Y2Ti2Se7 (Fd-3m)

This crystal was modelled from Y2Ti2O7 (Fd-3m) by replacing O by Se.

How was it computed?
We optimised the atoms and lattice with plane-wave HSE06 in VASP, keeping the symmetry. We then ran G0W0@r2SCAN (VASP) on the result. For comparison we relaxed it with r2SCAN (VASP).

Computing times, on virtual CPUs of a shared Intel Xeon server
Method | k-points | One run
HSE06 (VASP) | 2×2×2 | 19 min on 16 CPUs
r2SCAN (VASP) | 3×3×3 | 5.2 min on 4 CPUs
HLE17 (VASP) | 3×3×3 | 44 min on 2 CPUs
B1WC (VASP) | 2×2×2 | 9.2 min on 16 CPUs
G0W0@r2SCAN (VASP) | 2×2×2 | 77 min on 16 CPUs
evGW0@r2SCAN (VASP) | 2×2×2 | 74 min on 16 CPUs
One run is the wall time to compute the 22-atom cell from scratch, at fixed geometry with those k-points, plus any analysis of its bands, orbitals and charges, which differs between methods. Semilocal runs correct the energies, forces and stresses of HSE06 (VASP) for a coarse k-mesh, and a single run's time leaves them out.

A machine-learned potential finds that this structure, once disturbed, distorts and gains at least 39 meV per atom. The G0W0@r2SCAN gap is rough, as its basis and k-mesh aren't fully converged. The HSE06 k-mesh is coarse, which can put its gap about 0.05 eV off.

Where are the atoms?
Cubic, Fd-3m (No. 227, origin choice 1), with a = 12.943 Å
Se 8a (0, 0, 0), 48f (0, 0, 0.2909)
Ti 16d (0.1250, 0.1250, 0.6250)
Y 16c (0.1250, 0.1250, 0.1250)

What does the calculation predict?
Property | Method and value
Band gap (eV) | HSE06 gives 0.80, G0W0@r2SCAN gives 0.90, r2SCAN gives 0.36
Formation energy (eV/atom) | HSE06 gives −1.489, r2SCAN gives −1.517
Volume per atom (Å³) | HSE06 gives 24.64, r2SCAN gives 24.93
Harmonic-mean electron mass (m_e) | r2SCAN gives 0.179

In HSE06 the valence edge is mainly Se p; the conduction edge is mainly Ti d. The self-consistent evGW0@r2SCAN in the program VASP gives a band gap of 1.10 eV. PBEsol in the program Quantum ESPRESSO disagrees on the band gap, giving 0.02 eV. OptB86b-vdW in the program VASP disagrees on the band gap, giving 0.08 eV. mBJ in the program VASP has no result, as it failed a test of convergence.

What is known of its stability?
At 0 K, the machine-learned potential MACE-MPA-0 finds it unstable, with imaginary vibration at the zone centre (down to 100i cm⁻¹).